Trigonal V2Cr2GaSnC2 from first principles

This crystal was built from VMnGaC (P63mc) by replacing Mn by Cr, then rearranging the V and Cr atoms into a pattern of space group P-3m1, then making a 1 + 1 superlattice of Ga and Sn (0001) planes.

Structure relaxed by PBEsol in the program VASP. Also run on that structure: MS-B86bl (VASP). Relaxed separately: the machine-learned potential PET-OMat-S and r2SCAN (VASP).

Computing times, on virtual CPUs of a shared Intel Xeon server
Method | k-points | One run
PBEsol (VASP) | 15×15×3 | not given
r2SCAN (VASP) | 15×15×3 | not given
MS-B86bl (VASP) | 15×15×3 | not given
PET-OMat-S | n/a | under 1 s on 1 CPU
PBEsol+DMFT (w2dynamics) | 14×14×4 | 16 min on 16 CPUs
One run is the wall time to compute the 8-atom cell from scratch, at fixed geometry with those k-points, plus any analysis of its bands, orbitals and charges, which differs between methods. DMFT's k-points and times are for primitive cells, which can have fewer atoms, and one run covers its bands and all the iterations of its loop.

The formation energy's elemental references include diamond-cubic C. MS-B86bl is a meta-GGA “made simple”, meant for molecules on metals. The density of states is a broadened average over interpolated bands, and can be 20% or more from the value at the Fermi level itself. The spins were started parallel, and another order may lie lower.

The crystal is trigonal, P3m1 (No. 156), with a = 2.964 Å, c = 12.587 Å. Its sites are C 1a (0, 0, 0.4040), 1a (0, 0, 0.9195); V 1c (2/3, 1/3, 0.0042), 1b (1/3, 2/3, 0.8357); Cr 1b (1/3, 2/3, 0.4810), 1c (2/3, 1/3, 0.3251); Sn 1c (2/3, 1/3, 0.6552); Ga 1b (1/3, 2/3, 0.1683).

At 0 K, PET-OMat-S finds no imaginary vibration in a supercell of 32 atoms.

Property | Method and value
Formation energy (eV/atom) | PBEsol gives −0.291, PET-OMat-S gives −0.249
Spin moment per atom (μB) | PBEsol gives 0.04, r2SCAN gives 0.59, MS-B86bl gives 0.24
Volume per atom (Å³) | PBEsol gives 11.97, PET-OMat-S gives 12.46
Bulk modulus (GPa) | PET-OMat-S gives 141
Density of states within 0.4 eV of E_F (states/eV per atom) | PBEsol gives 0.85, r2SCAN gives 0.67, MS-B86bl gives 0.61

It has no band gap in PBEsol, and the states at the Fermi level are mainly Cr d and V d. Dynamical mean-field theory (PBEsol+DMFT in w2dynamics; U = 4.5 eV and J = 0.7 eV on Cr d; U = 4.9 eV and J = 0.64 eV on V d) describes the paramagnet at 600 K. Such results depend on U and J. The paramagnet is a Fermi liquid. It has a mass enhancement of 1.4 and no large unscreened d moment.